Relaxed structures: HfSi

In HfSi, a fraction x of the Hf atoms was replaced by Zr. Every composition used one cell of 16 atoms with 8 of these sites, and the atoms and the lattice relaxed.

HfSi (Pnma), relaxed in r2SCAN (VASP):
{"group": "Pnma", "cell": {"a": 6.858, "b": 3.772, "c": 5.221}, "sites": [["Hf", "4c", 0.1754, 0.25, 0.1259], ["Si", "4c", 0.0429, 0.25, 0.639]]}

Hf7ZrSi8 (Cm), relaxed in PBEsol (VASP):
{"group": "Cm", "cell": {"a": 10.422, "b": 7.524, "c": 6.838, "beta": 90.05}, "sites": [["Hf", "2a", 0.062, 0.5, 0.6753], ["Hf", "2a", 0.062, 0, 0.6756], ["Hf", "2a", 0.4382, 0, 0.1756], ["Hf", "4b", 0.188, 0.2502, 0.3248], ["Hf", "4b", 0.3118, 0.2496, 0.8241], ["Si", "2a", 0.1944, 0.5, 0.0423], ["Si", "2a", 0.1955, 0, 0.043], ["Si", "2a", 0.3048, 0, 0.5429], ["Si", "2a", 0.305, 0.5, 0.5437], ["Si", "4b", 0.0552, 0.2505, 0.9564], ["Si", "4b", 0.4449, 0.2494, 0.4577], ["Zr", "2a", 0.4382, 0.5, 0.1757]]}

HfZrSi2 (Pmc21), relaxed in r2SCAN (VASP):
{"group": "Pmc2_1", "cell": {"a": 3.783, "b": 5.267, "c": 6.931}, "sites": [["Hf", "2b", 0.5, 0.3754, 0.3243], ["Si", "2a", 0, 0.3889, 0.0427], ["Si", "2b", 0.5, 0.113, 0.9574], ["Zr", "2a", 0, 0.1245, 0.6756]]}

HfZr7Si8 (Cm), relaxed in PBEsol (VASP):
{"group": "Cm", "cell": {"a": 10.539, "b": 7.548, "c": 6.931, "beta": 90.05}, "sites": [["Hf", "2a", 0.0623, 0, 0.6757], ["Si", "2a", 0.194, 0.5, 0.0426], ["Si", "2a", 0.1942, 0, 0.0419], ["Si", "2a", 0.3052, 0, 0.5432], ["Si", "2a", 0.3063, 0.5, 0.5426], ["Si", "4b", 0.0557, 0.2494, 0.9567], ["Si", "4b", 0.4445, 0.2505, 0.4581], ["Zr", "2a", 0.0623, 0.5, 0.6758], ["Zr", "2a", 0.4379, 0, 0.1761], ["Zr", "2a", 0.4379, 0.5, 0.1758], ["Zr", "4b", 0.1877, 0.2497, 0.3244], ["Zr", "4b", 0.3121, 0.2502, 0.8239]]}
